Relaxed structures: MgZrAuAg

One point defect at a time was put into MgZrAuAg: Zr-on-Mg antisite; Ag-on-Mg antisite; Zr vacancy. The perfect cell has 32 atoms. Its lattice was held, and the atoms relaxed.

MgZrAuAg (F-43m), relaxed in PBEsol:
{"group": "F-43m", "cell": {"a": 6.647}, "sites": [["Ag", "4d", 0.25, 0.25, 0.75], ["Au", "4c", 0.25, 0.25, 0.25], ["Mg", "4a", 0, 0, 0], ["Zr", "4b", 0, 0, 0.5]]}

A neutral Zr-on-Mg antisite in MgZrAuAg (F-43m), 32-atom cell, relaxed in r2SCAN:
{"group": "F-43m", "cell": {"a": 13.39}, "sites": [["Ag", "16e", 0.1266, 0.1266, 0.1266], ["Ag", "16e", 0.1267, 0.1267, 0.6267], ["Au", "16e", 0.1224, 0.1224, 0.8776], ["Au", "16e", 0.1263, 0.1263, 0.3737], ["Mg", "4b", 0, 0, 0.5], ["Mg", "24g", 0.0008, 0.25, 0.75], ["Zr", "4a", 0, 0, 0], ["Zr", "4c", 0.25, 0.25, 0.25], ["Zr", "4d", 0.25, 0.25, 0.75], ["Zr", "24f", 0, 0, 0.2538]]}

A neutral Zr-on-Mg antisite in MgZrAuAg (F-43m), 32-atom cell, relaxed in PBEsol:
{"group": "F-43m", "cell": {"a": 13.293}, "sites": [["Ag", "16e", 0.1264, 0.1264, 0.6264], ["Ag", "16e", 0.1266, 0.1266, 0.1266], ["Au", "16e", 0.1233, 0.1233, 0.8767], ["Au", "16e", 0.1261, 0.1261, 0.3739], ["Mg", "4b", 0, 0, 0.5], ["Mg", "24g", 0.0006, 0.25, 0.75], ["Zr", "4a", 0, 0, 0], ["Zr", "4c", 0.25, 0.25, 0.25], ["Zr", "4d", 0.25, 0.25, 0.75], ["Zr", "24f", 0, 0, 0.253]]}

A neutral Ag-on-Mg antisite in MgZrAuAg (F-43m), 32-atom cell, relaxed in r2SCAN:
{"group": "F-43m", "cell": {"a": 13.39}, "sites": [["Ag", "4a", 0, 0, 0], ["Ag", "16e", 0.1237, 0.1237, 0.6237], ["Ag", "16e", 0.1258, 0.1258, 0.1258], ["Au", "16e", 0.1241, 0.1241, 0.3759], ["Au", "16e", 0.1278, 0.1278, 0.8722], ["Mg", "4b", 0, 0, 0.5], ["Mg", "24g", 0.0003, 0.25, 0.25], ["Zr", "4c", 0.25, 0.25, 0.25], ["Zr", "4d", 0.25, 0.25, 0.75], ["Zr", "24f", 0, 0, 0.247]]}

A neutral Ag-on-Mg antisite in MgZrAuAg (F-43m), 32-atom cell, relaxed in PBEsol:
{"group": "F-43m", "cell": {"a": 13.293}, "sites": [["Ag", "4a", 0, 0, 0], ["Ag", "16e", 0.1237, 0.1237, 0.6237], ["Ag", "16e", 0.1258, 0.1258, 0.1258], ["Au", "16e", 0.1242, 0.1242, 0.3758], ["Au", "16e", 0.1275, 0.1275, 0.8725], ["Mg", "4b", 0, 0, 0.5], ["Mg", "24g", 0.0002, 0.25, 0.25], ["Zr", "4c", 0.25, 0.25, 0.25], ["Zr", "4d", 0.25, 0.25, 0.75], ["Zr", "24f", 0, 0, 0.2468]]}

A neutral Zr vacancy in MgZrAuAg (F-43m), 32-atom cell, relaxed in r2SCAN:
{"group": "F-43m", "cell": {"a": 13.39}, "sites": [["Ag", "16e", 0.1226, 0.1226, 0.1226], ["Ag", "16e", 0.1631, 0.1631, 0.6631], ["Au", "16e", 0.1191, 0.1191, 0.8809], ["Au", "16e", 0.1246, 0.1246, 0.3754], ["Mg", "4a", 0, 0, 0], ["Mg", "4b", 0, 0, 0.5], ["Mg", "24g", 0.0045, 0.25, 0.25], ["Zr", "4c", 0.25, 0.25, 0.25], ["Zr", "24f", 0, 0, 0.2603]]}

A neutral Zr vacancy in MgZrAuAg (F-43m), 32-atom cell, relaxed in PBEsol:
{"group": "F-43m", "cell": {"a": 13.293}, "sites": [["Ag", "16e", 0.1225, 0.1225, 0.1225], ["Ag", "16e", 0.1626, 0.1626, 0.6626], ["Au", "16e", 0.1195, 0.1195, 0.8805], ["Au", "16e", 0.1252, 0.1252, 0.3748], ["Mg", "4a", 0, 0, 0], ["Mg", "4b", 0, 0, 0.5], ["Mg", "24g", 0.0041, 0.25, 0.25], ["Zr", "4c", 0.25, 0.25, 0.25], ["Zr", "24f", 0, 0, 0.2601]]}
